Crystal record: Ti4AgAu5 (Cmmm)

This crystal was modelled from Ti2Au3 (I4/mmm) by replacing 16.7% of the Au by Ag in an ordered pattern.

We optimised the atoms and lattice with plane-wave r2SCAN in VASP, keeping the symmetry. We then ran N12 (VASP) on the result. For comparison we relaxed it with PBEsol (VASP) and the machine-learned potential MACE-MPA-0.

Computing times, on virtual CPUs of a shared Intel Xeon server
Method | k-points | One run
r2SCAN (VASP) | 7×7×7 | not given
r2SCAN (GPAW) | 7×7×7 | 6.2 min on 8 CPUs
PBEsol (VASP) | 7×7×7 | not given
N12 (VASP) | 7×7×7 | not given
MACE-MPA-0 | n/a | under 1 s on 1 CPU
PBEsol+DMFT (w2dynamics) | 8×8×8 | not given
One run is the wall time to compute the 10-atom cell from scratch, at fixed geometry with those k-points, plus any analysis of its bands, orbitals and charges, which differs between methods. DMFT's k-points and times are for primitive cells, which can have fewer atoms, and one run covers its bands and all the iterations of its loop.

A machine-learned potential finds that this structure, once disturbed, distorts and gains at least 8 meV per atom. N12 is a nonseparable gradient functional of the Minnesota family, fitted to molecules and solids. The density of states is a broadened average over interpolated bands, and can be 20% or more from the value at the Fermi level itself.

The crystal is orthorhombic (Cmmm). Its primitive cell in POSCAR format:
Ti4AgAu5
1.0
-3.3961 3.3961 0
-3.3964 -3.3964 0
1.6982 1.6982 7.3618
Ti Ag Au
4 1 5
Direct
0 0.3948 0.7897
0.5 0.8945 0.7891
0.5 0.1055 0.2109
0 0.6052 0.2103
0 0 0
0.5 0.5 0
0 0.1953 0.3906
0.5 0.6972 0.3943
0.5 0.3028 0.6057
0 0.8047 0.6094

Property | r2SCAN | PBEsol | MACE-MPA-0 | N12
Formation energy (eV/atom) | −0.342 | −0.354 | −0.296 | n/a
Volume per atom (Å³) | 16.98 | 16.54 | 17.28 | n/a
Bulk modulus (GPa) | n/a | n/a | 142 | n/a
Density of states within 0.4 eV of E_F (states/eV per atom) | 0.94 | 0.99 | n/a | 1.09

It has no band gap in r2SCAN, and the states at the Fermi level are mainly Ti d. The force field EAM has no result, as its cell changes shape by over a third as it relaxes. Dynamical mean-field theory (PBEsol+DMFT in w2dynamics; U = 3.7 eV and J = 0.57 eV on Ti d) describes the paramagnet at 600 K. Such results depend on U and J. The paramagnet is a Fermi liquid. It has a mass enhancement of 1.4 and no large unscreened d moment.

At 0 K, MACE-MPA-0 finds it unstable, with imaginary vibration at the zone centre (down to 28i cm⁻¹).